Trigonal Zr3S2SeTe3 from first principles

Zr3S2SeTe3 was modelled from Hf3S2SeTe3 (R3; itself made from HfSTe by substitution) by replacing Hf by Zr.

How was it computed?
Our DFT code relaxed the cell in rVV10, with our DFT code's soft PAW datasets, plane waves to 420 eV, Gaussian smearing of 0.1 eV. A copy was also relaxed with r2SCAN+rVV10 (our DFT code).

Computing times, on virtual CPUs of a shared AMD EPYC server
Method | k-points | One run
rVV10 (our DFT code) | 6×6×6 | 90 s on 1 CPU
r2SCAN+rVV10 (our DFT code) | 6×6×6 | 79 s on 1 CPU
mBEEF (VASP) | 6×6×6 | not given
HISS (our DFT code) | 6×6×6 | 2.2 min on 8 CPUs
HSE06 (our DFT code) | 6×6×6 | 92 s on 8 CPUs
One run is the wall time to compute the 9-atom cell from scratch, at fixed geometry with those k-points, plus any analysis of its bands, orbitals and charges, which differs between methods.

The formation energy's elemental references include the S8 molecule. The density of states is a broadened average over interpolated bands, and can be 20% or more from the value at the Fermi level itself. The geometry comes from the rVV10 functional, which tends to make lattice constants too large, by up to about 3%.

Where are the atoms?
Trigonal, R3 (No. 146, hexagonal axes), with a = 6.707 Å, c = 19.282 Å
S 3a (0, 0, 0.2556), 3a (0, 0, 0.9224)
Se 3a (0, 0, 0.5798)
Te 9b (0.3360, 0.0037, 0.0904)
Zr 9b (0.3331, 0.3278, 0.3237)

What does the calculation predict?
Property | rVV10 | r2SCAN+rVV10
Formation energy (eV/atom) | −1.205 | −1.413
Volume per atom (Å³) | 27.82 | 27.48
Bulk modulus (GPa) | 32 | 30
Density of states at E_F (states/eV per atom) | 0.22 | 0.10
Shear modulus (GPa) | 19 | 20
Highest phonon at Γ (cm⁻¹) | 276 | 288

It has no band gap in rVV10, and the states at the Fermi level are mainly Zr d.

What is known of its stability?
At 0 K, rVV10 finds no imaginary vibration at the zone centre.